Relaxed structures: PbSnSe2

In PbSnSe2, every Se atom was replaced by S or Te. Each began in the structure of PbSnSe2, and the atoms and the lattice relaxed within its symmetry.

PbSnSe2 (P4/mmm), relaxed in PBE (GPAW):
{"group": "P4/mmm", "cell": {"a": 4.339, "c": 6.13}, "sites": [["Pb", "1d", 0.5, 0.5, 0.5], ["Se", "1b", 0, 0, 0.5], ["Se", "1c", 0.5, 0.5, 0], ["Sn", "1a", 0, 0, 0]]}

PbSnS2 (P4/mmm), unstable to distortion according to a learned potential, relaxed in PBE (GPAW):
{"group": "P4/mmm", "cell": {"a": 4.19, "c": 5.919}, "sites": [["Pb", "1d", 0.5, 0.5, 0.5], ["S", "1b", 0, 0, 0.5], ["S", "1c", 0.5, 0.5, 0], ["Sn", "1a", 0, 0, 0]]}

PbSnS2 (P4/mmm), held on the lattice of PbSnSe2, relaxed in PBE (GPAW):
{"group": "P4/mmm", "cell": {"a": 4.339, "c": 6.13}, "sites": [["Pb", "1d", 0.5, 0.5, 0.5], ["S", "1b", 0, 0, 0.5], ["S", "1c", 0.5, 0.5, 0], ["Sn", "1a", 0, 0, 0]]}
